Relaxed structures: FeCo3

In FeCo3, every Fe atom was replaced by Al, Mn or Ru. Each began in the structure of FeCo3, and the atoms and the lattice relaxed within its symmetry.

AlCo3 (P-6m2), spin-polarized, relaxed in PBE (VASP):
{"group": "P-6m2", "cell": {"a": 2.601, "c": 7.889}, "sites": [["Al", "1f", "2/3", "1/3", 0.5], ["Co", "1c", "1/3", "2/3", 0], ["Co", "2g", 0, 0, 0.2456]]}

MnCo3 (P-6m2), spin-polarized, relaxed in PBE (VASP):
{"group": "P-6m2", "cell": {"a": 2.48, "c": 8.036}, "sites": [["Co", "1c", "1/3", "2/3", 0], ["Co", "2g", 0, 0, 0.2527], ["Mn", "1f", "2/3", "1/3", 0.5]]}

RuCo3 (P-6m2), spin-polarized, relaxed in PBE (VASP):
{"group": "P-6m2", "cell": {"a": 2.583, "c": 8.134}, "sites": [["Co", "1c", "1/3", "2/3", 0], ["Co", "2g", 0, 0, 0.2429], ["Ru", "1f", "2/3", "1/3", 0.5]]}

AlCo3 (P-6m2), held on the lattice of FeCo3, spin-polarized, relaxed in PBE (VASP):
{"group": "P-6m2", "cell": {"a": 2.503, "c": 8.167}, "sites": [["Al", "1f", "2/3", "1/3", 0.5], ["Co", "1c", "1/3", "2/3", 0], ["Co", "2g", 0, 0, 0.2449]]}
